Relaxed structures: TiS2

In TiS2, every Ti atom was replaced by V, Cr, Zr or Hf. Each began in the structure of TiS2, and the atoms and the lattice relaxed within its symmetry.

TiS2 (C2/m), relaxed in rev-vdW-DF2 (VASP):
{"group": "C2/m", "cell": {"a": 5.865, "b": 3.385, "c": 11.731, "beta": 99.73}, "sites": [["S", "4i", 0.125, 0.5, 0.8782], ["S", "4i", 0.2083, 0, 0.6314], ["Ti", "4i", 0.0832, 0, 0.2451]]}

VS2 (R-3m), relaxed in rev-vdW-DF2 (VASP):
{"group": "R-3m", "cell": {"a": 3.162, "c": 35.091}, "sites": [["S", "6c", 0, 0, 0.2095], ["S", "6c", 0, 0, 0.3735], ["V", "6c", 0, 0, 0.0819]]}

CrS2 (P-3m1), spin-polarized, unstable to distortion according to a learned potential, relaxed in rev-vdW-DF2 (VASP):
{"group": "P-3m1", "cell": {"a": 3.309, "c": 5.3}, "sites": [["Cr", "1b", 0, 0, 0.5], ["S", "2d", "1/3", "2/3", 0.2453]]}

ZrS2 (R-3m), relaxed in rev-vdW-DF2 (VASP):
{"group": "R-3m", "cell": {"a": 3.656, "c": 35.291}, "sites": [["S", "6c", 0, 0, 0.2097], ["S", "6c", 0, 0, 0.3743], ["Zr", "6c", 0, 0, 0.0823]]}

HfS2 (R-3m), relaxed in rev-vdW-DF2 (VASP):
{"group": "R-3m", "cell": {"a": 3.615, "c": 35.389}, "sites": [["Hf", "6c", 0, 0, 0.0823], ["S", "6c", 0, 0, 0.21], ["S", "6c", 0, 0, 0.3746]]}

CrS2 (C2/m), held on the lattice of TiS2, spin-polarized, relaxed in rev-vdW-DF2 (VASP):
{"group": "C2/m", "cell": {"a": 5.865, "b": 3.386, "c": 11.733, "beta": 99.71}, "sites": [["Cr", "4i", 0.0796, 0, 0.2379], ["S", "4i", 0.1257, 0.5, 0.8771], ["S", "4i", 0.2147, 0, 0.6468]]}
